Relaxed structures: SrIn5

In SrIn5, every In atom was replaced by Zn, Cd or Sn. Each began in the structure of SrIn5, and the atoms and the lattice relaxed within its symmetry.

SrIn5 (P6/mmm), relaxed in optB86b-vdW (VASP):
{"group": "P6/mmm", "cell": {"a": 5.246, "c": 6.917}, "sites": [["In", "1b", 0, 0, 0.5], ["In", "4h", "1/3", "2/3", 0.2683], ["Sr", "1a", 0, 0, 0]]}

SrIn5 (P6/mmm), relaxed in SOGGA11 (VASP):
{"group": "P6/mmm", "cell": {"a": 5.31, "c": 7.429}, "sites": [["In", "1b", 0, 0, 0.5], ["In", "4h", "1/3", "2/3", 0.2859], ["Sr", "1a", 0, 0, 0]]}

SrIn5 (P6/mmm), relaxed in LDA (SIESTA):
{"group": "P6/mmm", "cell": {"a": 5.129, "c": 6.811}, "sites": [["In", "1b", 0, 0, 0.5], ["In", "4h", "1/3", "2/3", 0.2693], ["Sr", "1a", 0, 0, 0]]}

SrZn5 (P6/mmm), relaxed in PBEsol (our DFT code):
{"group": "P6/mmm", "cell": {"a": 4.256, "c": 7.243}, "sites": [["Sr", "1a", 0, 0, 0], ["Zn", "1b", 0, 0, 0.5], ["Zn", "4h", "1/3", "2/3", 0.316]]}

SrZn5 (P6/mmm), relaxed in optB86b-vdW (VASP):
{"group": "P6/mmm", "cell": {"a": 4.309, "c": 7.26}, "sites": [["Sr", "1a", 0, 0, 0], ["Zn", "1b", 0, 0, 0.5], ["Zn", "4h", "1/3", "2/3", 0.3123]]}

SrZn5 (P6/mmm), relaxed in SOGGA11 (VASP):
{"group": "P6/mmm", "cell": {"a": 4.446, "c": 7.682}, "sites": [["Sr", "1a", 0, 0, 0], ["Zn", "1b", 0, 0, 0.5], ["Zn", "4h", "1/3", "2/3", 0.3193]]}

SrZn5 (P6/mmm), relaxed in r2SCAN (our DFT code):
{"group": "P6/mmm", "cell": {"a": 4.274, "c": 7.356}, "sites": [["Sr", "1a", 0, 0, 0], ["Zn", "1b", 0, 0, 0.5], ["Zn", "4h", "1/3", "2/3", 0.3187]]}

SrZn5 (P6/mmm), relaxed in HSE06 (our DFT code):
{"group": "P6/mmm", "cell": {"a": 4.363, "c": 7.383}, "sites": [["Sr", "1a", 0, 0, 0], ["Zn", "1b", 0, 0, 0.5], ["Zn", "4h", "1/3", "2/3", 0.3132]]}

SrZn5 (P6/mmm), relaxed in LDA (SIESTA):
{"group": "P6/mmm", "cell": {"a": 4.128, "c": 7.017}, "sites": [["Sr", "1a", 0, 0, 0], ["Zn", "1b", 0, 0, 0.5], ["Zn", "4h", "1/3", "2/3", 0.3185]]}

SrCd5 (P6/mmm), unstable to distortion according to a learned potential, relaxed in optB86b-vdW (VASP):
{"group": "P6/mmm", "cell": {"a": 4.994, "c": 6.985}, "sites": [["Cd", "1b", 0, 0, 0.5], ["Cd", "4h", "1/3", "2/3", 0.2725], ["Sr", "1a", 0, 0, 0]]}

SrCd5 (P6/mmm), unstable to distortion according to a learned potential, relaxed in SOGGA11 (VASP) (doubtful: it relaxed to a cell whose proportions differ from the given one's by over 8%):
{"group": "P6/mmm", "cell": {"a": 5.046, "c": 7.896}, "sites": [["Cd", "1b", 0, 0, 0.5], ["Cd", "4h", "1/3", "2/3", 0.2938], ["Sr", "1a", 0, 0, 0]]}

SrCd5 (P6/mmm), unstable to distortion according to a learned potential, relaxed in r2SCAN (our DFT code):
{"group": "P6/mmm", "cell": {"a": 4.917, "c": 7.361}, "sites": [["Cd", "1b", 0, 0, 0.5], ["Cd", "4h", "1/3", "2/3", 0.2855], ["Sr", "1a", 0, 0, 0]]}

SrCd5 (P6/mmm), unstable to distortion according to a learned potential, relaxed in HSE06 (our DFT code):
{"group": "P6/mmm", "cell": {"a": 4.952, "c": 7.476}, "sites": [["Cd", "1b", 0, 0, 0.5], ["Cd", "4h", "1/3", "2/3", 0.2848], ["Sr", "1a", 0, 0, 0]]}

SrCd5 (P6/mmm), unstable to distortion according to a learned potential, relaxed in LDA (SIESTA):
{"group": "P6/mmm", "cell": {"a": 4.761, "c": 6.888}, "sites": [["Cd", "1b", 0, 0, 0.5], ["Cd", "4h", "1/3", "2/3", 0.2801], ["Sr", "1a", 0, 0, 0]]}

SrSn5 (P6/mmm), relaxed in optB86b-vdW (VASP):
{"group": "P6/mmm", "cell": {"a": 5.427, "c": 6.675}, "sites": [["Sn", "1b", 0, 0, 0.5], ["Sn", "4h", "1/3", "2/3", 0.272], ["Sr", "1a", 0, 0, 0]]}

SrSn5 (P6/mmm), relaxed in SOGGA11 (VASP):
{"group": "P6/mmm", "cell": {"a": 5.481, "c": 6.901}, "sites": [["Sn", "1b", 0, 0, 0.5], ["Sn", "4h", "1/3", "2/3", 0.2796], ["Sr", "1a", 0, 0, 0]]}

SrSn5 (P6/mmm), relaxed in HSE06 (our DFT code):
{"group": "P6/mmm", "cell": {"a": 5.388, "c": 6.84}, "sites": [["Sn", "1b", 0, 0, 0.5], ["Sn", "4h", "1/3", "2/3", 0.2802], ["Sr", "1a", 0, 0, 0]]}

SrSn5 (P6/mmm), relaxed in LDA (SIESTA):
{"group": "P6/mmm", "cell": {"a": 5.364, "c": 6.56}, "sites": [["Sn", "1b", 0, 0, 0.5], ["Sn", "4h", "1/3", "2/3", 0.2691], ["Sr", "1a", 0, 0, 0]]}

SrSn5 (P6/mmm), held on the lattice of SrIn5, relaxed in PBEsol (our DFT code):
{"group": "P6/mmm", "cell": {"a": 5.171, "c": 6.913}, "sites": [["Sn", "1b", 0, 0, 0.5], ["Sn", "4h", "1/3", "2/3", 0.2768], ["Sr", "1a", 0, 0, 0]]}

SrSn5 (P6/mmm), held on the lattice of SrIn5, relaxed in optB86b-vdW (VASP):
{"group": "P6/mmm", "cell": {"a": 5.247, "c": 6.916}, "sites": [["Sn", "1b", 0, 0, 0.5], ["Sn", "4h", "1/3", "2/3", 0.275], ["Sr", "1a", 0, 0, 0]]}

SrSn5 (P6/mmm), held on the lattice of SrIn5, relaxed in SOGGA11 (VASP):
{"group": "P6/mmm", "cell": {"a": 5.311, "c": 7.426}, "sites": [["Sn", "1b", 0, 0, 0.5], ["Sn", "4h", "1/3", "2/3", 0.2892], ["Sr", "1a", 0, 0, 0]]}

SrSn5 (P6/mmm), held on the lattice of SrIn5, relaxed in r2SCAN (our DFT code):
{"group": "P6/mmm", "cell": {"a": 5.205, "c": 7.094}, "sites": [["Sn", "1b", 0, 0, 0.5], ["Sn", "4h", "1/3", "2/3", 0.2832], ["Sr", "1a", 0, 0, 0]]}

SrSn5 (P6/mmm), held on the lattice of SrIn5, relaxed in HSE06 (our DFT code):
{"group": "P6/mmm", "cell": {"a": 5.226, "c": 7.095}, "sites": [["Sn", "1b", 0, 0, 0.5], ["Sn", "4h", "1/3", "2/3", 0.2868], ["Sr", "1a", 0, 0, 0]]}

SrSn5 (P6/mmm), held on the lattice of SrIn5, relaxed in LDA (SIESTA):
{"group": "P6/mmm", "cell": {"a": 5.13, "c": 6.808}, "sites": [["Sn", "1b", 0, 0, 0.5], ["Sn", "4h", "1/3", "2/3", 0.2731], ["Sr", "1a", 0, 0, 0]]}
